Computed properties of NbRe5 (Cmmm)

NbRe5 was built from NbMo5 (Cmmm; itself made from Mo by substitution) by replacing Mo by Re.

LDA: plane-wave DFT (VASP), gave the structure
PET-OMAD-S: machine-learned potential, relaxed for itself
r2SCAN: meta-GGA DFT (GPAW), at the LDA geometry

Computing times, on virtual CPUs of a shared server
Method | k-points | One run
LDA (VASP) | 13×9×13 | not given
r2SCAN (GPAW) | 13×9×13 | 13 min on 8 CPUs
PET-OMAD-S | n/a | under 1 s on 1 CPU
One run is the wall time to compute the 6-atom cell from scratch, at fixed geometry with those k-points, plus any analysis of its bands, orbitals and charges, which differs between methods.

A machine-learned potential finds that this structure, once disturbed, distorts and gains at least 87 meV per atom. The density of states is a broadened average over interpolated bands, and can be 20% or more from the value at the Fermi level itself.

Method | Formation energy (eV/atom) | Volume per atom (Å³) | Density of states at E_F (states/eV per atom)
LDA | 0.142 | 14.92 | 0.93
PET-OMAD-S | 0.139 | 15.08 | n/a
r2SCAN | n/a | n/a | 0.83

It has no band gap in LDA, and the states at the Fermi level are mainly Re d.

At 0 K, PET-OMAD-S finds it unstable, with imaginary vibration at the zone centre (down to 36i cm⁻¹). In LDA it is unstable against its elements.

The crystal is orthorhombic (Cmmm). Its primitive cell in extended XYZ format, in Å:
6
Lattice="3.1005 0 0 0 0 4.3872 1.5502 -6.5817 0" pbc="T T T"
Nb 1.55 0 2.194
Re 1.55 -2.216 0
Re 0 0 0
Re 3.1 -4.366 0
Re 3.1 -2.203 2.194
Re 1.55 -4.378 2.194